Tetragonal Fe4NiB2As from first principles

The starting structure is that of Fe4CoB2P (I4/mcm), with Co replaced by Ni, and P replaced by As.

VASP relaxed the atoms and the lattice in PBE, with PBE PAW potentials (B, Fe_pv, Ni_pv, As), a 520 eV cutoff, Gaussian smearing of 0.1 eV and 7×7×7 k-points along the computed cell's own vectors. The spins are collinear and spin–orbit coupling is left out, so no moment has an orbital part. An atom's moment is the part within a sphere round it, so the atoms' moments needn't add up to the cell's. In a test, such moments on V to Ni lay typically 0.2 to 0.4 μB from measured ordered moments. In a test, a search of spin orders like the one below ended with antiparallel spins for three in four known antiferromagnets, and with parallel ones for seven in eight ferromagnets.

Computing times, on virtual CPUs of a shared Intel Xeon server
Method | k-points | Work | Runs | Total CPU time
PBE (VASP) | 7×7×7 | 1 cell of 16 atoms, relaxed | 4 | 15 h
A total includes any relaxation, mostly from another method's geometry, and further runs for band edges, spin states, other properties or references, whose cells and meshes can differ.

The PBE formation energy is against the pure elements, each relaxed by the same method, and has no fitted corrections. In a test on known compounds, such values lay typically 0.05 eV per atom from measured enthalpies, and over 0.18 in one case of ten. It doesn't show whether the crystal is stable against other compounds.

The crystal is tetragonal, I4/mcm (No. 140), with a = 5.492 Å, c = 10.607 Å. These and the sites are of the conventional cell, and the computed one has 16 atoms.

Element | Site | Position | Spin moment in PBE (μB)
B | 8h | 0.1200, 0.3800, 0 | −0.08
Fe | 16l | 1/3, 0.1667, 0.1333 | 1.66
Ni | 4c | 0, 0, 0 | 0.31
As | 4a | 0, 0, 1/4 | −0.06

Net spin moment of the 16-atom cell: PBE gives 13.17 μB
Formation energy: PBE gives −0.223 eV/atom
Volume: PBE gives 10.00 Å³ per atom

In PBE the state given has parallel spins, and no gap or one of under 0.1 eV. Its spins started with sizes of 3 μB on Fe and 1.5 μB on Ni. The crystal was first relaxed from a start with parallel spins, and two other patterns of signs were then tried at that geometry. The first state is the one given. The nearest other had antiparallel spins that cancel, and lay 62 meV per atom of Fe above it. An order that wasn't tried may lie lower. The relaxation kept the symmetry of the atoms and their starting spins. Any distortions of under 0.02 Å were then averaged out.